Relaxed structures: InBC

In InBC, every C atom was replaced by Si or Ge. Each began in the structure of InBC, and the atoms and the lattice relaxed within its symmetry.

InBC (P63/mmc), unstable to distortion according to a learned potential, relaxed in PBEsol (GPAW):
{"group": "P6_3/mmc", "cell": {"a": 2.833, "c": 10.321}, "sites": [["B", "2c", "1/3", "2/3", 0.25], ["C", "2d", "1/3", "2/3", 0.75], ["In", "2a", 0, 0, 0]]}

InBC (P63/mmc), unstable to distortion according to a learned potential, relaxed in PBE (CP2K):
{"group": "P6_3/mmc", "cell": {"a": 2.859, "c": 10.743}, "sites": [["B", "2c", "1/3", "2/3", 0.25], ["C", "2d", "1/3", "2/3", 0.75], ["In", "2a", 0, 0, 0]]}

InBSi (P63/mmc), unstable to distortion according to a learned potential, relaxed in PBEsol (GPAW):
{"group": "P6_3/mmc", "cell": {"a": 3.441, "c": 9.655}, "sites": [["B", "2c", "1/3", "2/3", 0.25], ["In", "2a", 0, 0, 0], ["Si", "2d", "1/3", "2/3", 0.75]]}

InBSi (P63/mmc), unstable to distortion according to a learned potential, relaxed in PBE (CP2K):
{"group": "P6_3/mmc", "cell": {"a": 3.444, "c": 10.434}, "sites": [["B", "2c", "1/3", "2/3", 0.25], ["In", "2a", 0, 0, 0], ["Si", "2d", "1/3", "2/3", 0.75]]}

InBGe (P63/mmc), unstable to distortion according to a learned potential, relaxed in PBEsol (GPAW):
{"group": "P6_3/mmc", "cell": {"a": 3.523, "c": 10.214}, "sites": [["B", "2c", "1/3", "2/3", 0.25], ["Ge", "2d", "1/3", "2/3", 0.75], ["In", "2a", 0, 0, 0]]}

InBGe (P63/mmc), unstable to distortion according to a learned potential, relaxed in PBE (CP2K):
{"group": "P6_3/mmc", "cell": {"a": 3.554, "c": 10.805}, "sites": [["B", "2c", "1/3", "2/3", 0.25], ["Ge", "2d", "1/3", "2/3", 0.75], ["In", "2a", 0, 0, 0]]}
